Crystal record: HfTiS4 (I-4m2)

This crystal was modelled from ZrTiO4 (I-4m2; itself made from TiO2 by substitution) by replacing Zr by Hf, then replacing O by S.

Method
The geometry is from PBE (VASP, 520 eV cutoff) under symmetry constraints. Values from the machine-learned potential MACE-MPA-0 follow a separate relaxation.

Computing times, on virtual CPUs of a shared server
Method | k-points | One run
PBE (VASP) | 8×8×8 | 2.6 min on 2 CPUs
r2SCAN (VASP) | 8×8×8 | 3.4 min on 4 CPUs
MACE-MPA-0 | n/a | under 1 s on 1 CPU
One run is the wall time to compute the 6-atom cell from scratch, at fixed geometry with those k-points, plus any analysis of its bands, orbitals and charges, which differs between methods.

A machine-learned potential finds that this structure, once disturbed, distorts and gains at least 11 meV per atom. The formation energy's elemental references include the S8 molecule.

Structure
Tetragonal, I-4m2 (No. 119), with a = 4.951 Å, c = 10.877 Å
S 4f (1/2, 0, 0.0185), 4e (0, 0, 0.2211)
Ti 2a (0, 0, 0)
Hf 2d (1/2, 0, 1/4)

Hf has 6 S at 2.50 to 2.52 Å; Ti has 6 S at 2.40 to 2.48 Å.

Properties
Formation energy (eV/atom): PBE gives −1.272, MACE-MPA-0 gives −1.277
Volume per atom (Å³): PBE gives 22.22, MACE-MPA-0 gives 21.90

It has no band gap in PBE.

Stability
At 0 K, MACE-MPA-0 finds it unstable, with imaginary vibration at the zone centre (down to 143i cm⁻¹).